Crystal record: K3Ba6BiSb2O3 (C2/m)

This crystal was derived from KBa2BiO (P4/mmm) by replacing 66.7% of the Bi by Sb in an ordered pattern.

We optimised the atoms and lattice with plane-wave HSE06 in VASP, keeping the symmetry. For comparison we relaxed it with r2SCAN (VASP) and the machine-learned potential SevenNet-l3i5.

Computing times, on virtual CPUs of a shared Intel Xeon server
Method | k-points | One run
HSE06 (VASP) | 2×2×2 | 6.4 min on 16 CPUs
r2SCAN (VASP) | 4×4×3 | 3.7 min on 8 CPUs
SevenNet-l3i5 | n/a | under 1 s on 1 CPU
One run is the wall time to compute the 15-atom cell from scratch, at fixed geometry with those k-points, plus any analysis of its bands, orbitals and charges, which differs between methods. Semilocal runs correct the energies, forces and stresses of HSE06 (VASP) for a coarse k-mesh, and a single run's time leaves them out.

Spin-orbit coupling is left out of the properties listed below, though the crystal holds Bi and Sb. The HSE06 k-mesh is coarse, which can put its gap about 0.05 eV off.

Property | Method and value
Band gap (eV) | HSE06 gives 0.79, r2SCAN gives 0.61
Formation energy (eV/atom) | HSE06 gives −1.583, r2SCAN gives −1.718, SevenNet-l3i5 gives −1.458
Volume per atom (Å³) | HSE06 gives 30.92, r2SCAN gives 31.00, SevenNet-l3i5 gives 31.85
Bulk modulus (GPa) | SevenNet-l3i5 gives 36

In HSE06 the gap is direct in this ordered cell; the valence edge is mainly Sb p and Bi p; the conduction edge is mainly Ba d. Local-orbital LDA in the program SIESTA disagrees on the band gap, giving 0.16 eV. PBEsol in the program VASP disagrees on the band gap, giving 0.18 eV.

At 0 K, SevenNet-l3i5 finds no imaginary vibration in a supercell of 60 atoms.

The crystal is monoclinic (C2/m). Its primitive cell in extended XYZ format, in Å:
15
Lattice="5.4051 0.0011 5.2938 0.0011 5.4051 5.2938 -5.4045 -5.4045 5.292" pbc="T T T"
O 0.002 0.002 2.643
O -0.001 -0.001 7.944
O 0.001 0.001 13.233
K 0.002 0.002 15.877
K 0.001 0.001 5.293
K 0 0 10.589
Ba 0.01 -2.701 13.214
Ba 0.001 2.703 7.94
Ba -0.008 -2.701 7.958
Ba -2.701 0.01 13.214
Ba 2.703 0.001 7.94
Ba -2.701 -0.008 7.958
Sb -2.702 -2.702 5.294
Sb -2.702 -2.702 10.584
Bi 2.704 2.704 10.587